Relaxed structures: In2O3

In In2O3, one In atom in 16 (site 1 of 2) was replaced by Ti, Ag or Au. All runs used one cell of 40 atoms, in which the atoms and the lattice relaxed.

In2O3 (Ia-3), relaxed in r2SCAN+D3(BJ)-ATM:
{"group": "Ia-3", "cell": {"a": 10.139}, "sites": [["In", "8b", 0.25, 0.25, 0.25], ["In", "24d", 0, 0.25, 0.4661], ["O", "48e", 0.1097, 0.1547, 0.618]]}

In2O3 (Ia-3), relaxed in PBEsol0:
{"group": "Ia-3", "cell": {"a": 10.054}, "sites": [["In", "8b", 0.25, 0.25, 0.25], ["In", "24d", 0, 0.25, 0.4661], ["O", "48e", 0.1097, 0.1544, 0.618]]}

Ti substituting for In (site 1 of 2) in In2O3 (Ia-3), 1 in 16, relaxed in r2SCAN:
{"group": "R-3", "cell": {"a": 14.306, "c": 8.822}, "sites": [["In", "9e", 0, 0.5, 0], ["In", "18f", 0.0135, 0.7752, 0.0207], ["In", "18f", 0.0711, 0.1763, 0.646], ["O", "18f", 0.0021, 0.2712, 0.7399], ["O", "18f", 0.0115, 0.4825, 0.7519], ["O", "18f", 0.0634, 0.1656, 0.3935], ["O", "18f", 0.0663, 0.9274, 0.8841], ["Ti", "3a", 0, 0, 0]]}

Ti substituting for In (site 1 of 2) in In2O3 (Ia-3), 1 in 16, relaxed in PBEsol:
{"group": "R-3", "cell": {"a": 14.305, "c": 8.828}, "sites": [["In", "9d", 0, 0.5, 0.5], ["In", "18f", 0.0135, 0.7755, 0.5207], ["In", "18f", 0.0712, 0.1763, 0.1462], ["O", "18f", 0.0022, 0.2711, 0.24], ["O", "18f", 0.0117, 0.4827, 0.2519], ["O", "18f", 0.0635, 0.1657, 0.8939], ["O", "18f", 0.0659, 0.9275, 0.384], ["Ti", "3b", 0, 0, 0.5]]}

Ti substituting for In (site 1 of 2) in In2O3 (Ia-3), 1 in 16, relaxed in r2SCAN+D3(BJ)-ATM:
{"group": "R-3", "cell": {"a": 14.28, "c": 8.804}, "sites": [["In", "9d", 0, 0.5, 0.5], ["In", "18f", 0.0135, 0.7753, 0.5205], ["In", "18f", 0.0712, 0.1763, 0.146], ["O", "18f", 0.0021, 0.2713, 0.2401], ["O", "18f", 0.0113, 0.4823, 0.2519], ["O", "18f", 0.0635, 0.1655, 0.8933], ["O", "18f", 0.0662, 0.9272, 0.3841], ["Ti", "3b", 0, 0, 0.5]]}

Ag substituting for In (site 1 of 2) in In2O3 (Ia-3), 1 in 16, spin-polarized, relaxed in r2SCAN:
{"group": "R-3", "cell": {"a": 14.365, "c": 8.795}, "sites": [["Ag", "3a", 0, 0, 0], ["In", "9e", 0, 0.5, 0], ["In", "18f", 0.0115, 0.7728, 0.0225], ["In", "18f", 0.0718, 0.1775, 0.6441], ["O", "18f", 0.0001, 0.2721, 0.7357], ["O", "18f", 0.0089, 0.4818, 0.7552], ["O", "18f", 0.0635, 0.1639, 0.3913], ["O", "18f", 0.0743, 0.9181, 0.883]]}

Ag substituting for In (site 1 of 2) in In2O3 (Ia-3), 1 in 16, spin-polarized, relaxed in PBEsol:
{"group": "R-3", "cell": {"a": 14.371, "c": 8.792}, "sites": [["Ag", "3a", 0, 0, 0], ["In", "9e", 0, 0.5, 0], ["In", "18f", 0.0118, 0.7731, 0.0223], ["In", "18f", 0.0718, 0.1775, 0.6443], ["O", "18f", 0.0001, 0.272, 0.7359], ["O", "18f", 0.0089, 0.4819, 0.7551], ["O", "18f", 0.0636, 0.164, 0.3916], ["O", "18f", 0.0744, 0.9188, 0.8835]]}

Ag substituting for In (site 1 of 2) in In2O3 (Ia-3), 1 in 16, spin-polarized, relaxed in r2SCAN+D3(BJ)-ATM:
{"group": "R-3", "cell": {"a": 14.338, "c": 8.778}, "sites": [["Ag", "3b", 0, 0, 0.5], ["In", "9d", 0, 0.5, 0.5], ["In", "18f", 0.0116, 0.7728, 0.5225], ["In", "18f", 0.0718, 0.1775, 0.1441], ["O", "18f", 0, 0.2722, 0.2359], ["O", "18f", 0.0088, 0.4817, 0.2552], ["O", "18f", 0.0635, 0.1638, 0.8912], ["O", "18f", 0.0742, 0.9181, 0.383]]}

Ag substituting for In (site 1 of 2) in In2O3 (Ia-3), 1 in 16, spin-polarized, relaxed in PBEsol0:
{"group": "R-3", "cell": {"a": 14.212, "c": 8.702}, "sites": [["Ag", "3b", 0, 0, 0.5], ["In", "9d", 0, 0.5, 0.5], ["In", "18f", 0.0117, 0.773, 0.5224], ["In", "18f", 0.0717, 0.1774, 0.1444], ["O", "18f", 0.0002, 0.2721, 0.2363], ["O", "18f", 0.0088, 0.4817, 0.2548], ["O", "18f", 0.0636, 0.1639, 0.8914], ["O", "18f", 0.0736, 0.9187, 0.3836]]}

Au substituting for In (site 1 of 2) in In2O3 (Ia-3), 1 in 16, spin-polarized, relaxed in r2SCAN:
{"group": "R-3", "cell": {"a": 14.385, "c": 8.79}, "sites": [["Au", "3a", 0, 0, 0], ["In", "9e", 0, 0.5, 0], ["In", "18f", 0.0112, 0.7719, 0.0227], ["In", "18f", 0.0717, 0.1774, 0.6439], ["O", "18f", 0.0003, 0.7281, 0.2646], ["O", "18f", 0.0085, 0.4817, 0.7553], ["O", "18f", 0.0635, 0.1636, 0.3908], ["O", "18f", 0.0748, 0.9172, 0.8835]]}

Au substituting for In (site 1 of 2) in In2O3 (Ia-3), 1 in 16, spin-polarized, relaxed in PBEsol:
{"group": "R-3", "cell": {"a": 14.392, "c": 8.79}, "sites": [["Au", "3a", 0, 0, 0], ["In", "9e", 0, 0.5, 0], ["In", "18f", 0.0116, 0.7722, 0.0223], ["In", "18f", 0.0716, 0.1773, 0.6441], ["O", "18f", 0.0001, 0.7283, 0.2642], ["O", "18f", 0.0086, 0.4818, 0.755], ["O", "18f", 0.0635, 0.1638, 0.3911], ["O", "18f", 0.0745, 0.9183, 0.8843]]}

Au substituting for In (site 1 of 2) in In2O3 (Ia-3), 1 in 16, spin-polarized, relaxed in r2SCAN+D3(BJ)-ATM:
{"group": "R-3", "cell": {"a": 14.358, "c": 8.772}, "sites": [["Au", "3a", 0, 0, 0], ["In", "9e", 0, 0.5, 0], ["In", "18f", 0.0112, 0.7719, 0.0227], ["In", "18f", 0.0717, 0.1774, 0.644], ["O", "18f", 0.0003, 0.728, 0.2645], ["O", "18f", 0.0084, 0.4816, 0.7553], ["O", "18f", 0.0635, 0.1636, 0.3906], ["O", "18f", 0.0746, 0.9171, 0.8836]]}

Au substituting for In (site 1 of 2) in In2O3 (Ia-3), 1 in 16, spin-polarized, relaxed in PBEsol0:
{"group": "R-3", "cell": {"a": 14.234, "c": 8.697}, "sites": [["Au", "3b", 0, 0, 0.5], ["In", "9d", 0, 0.5, 0.5], ["In", "18f", 0.0113, 0.7721, 0.5225], ["In", "18f", 0.0717, 0.1773, 0.1442], ["O", "18f", 0.0002, 0.7281, 0.7641], ["O", "18f", 0.0083, 0.4816, 0.255], ["O", "18f", 0.0636, 0.1636, 0.8909], ["O", "18f", 0.0742, 0.9176, 0.384]]}
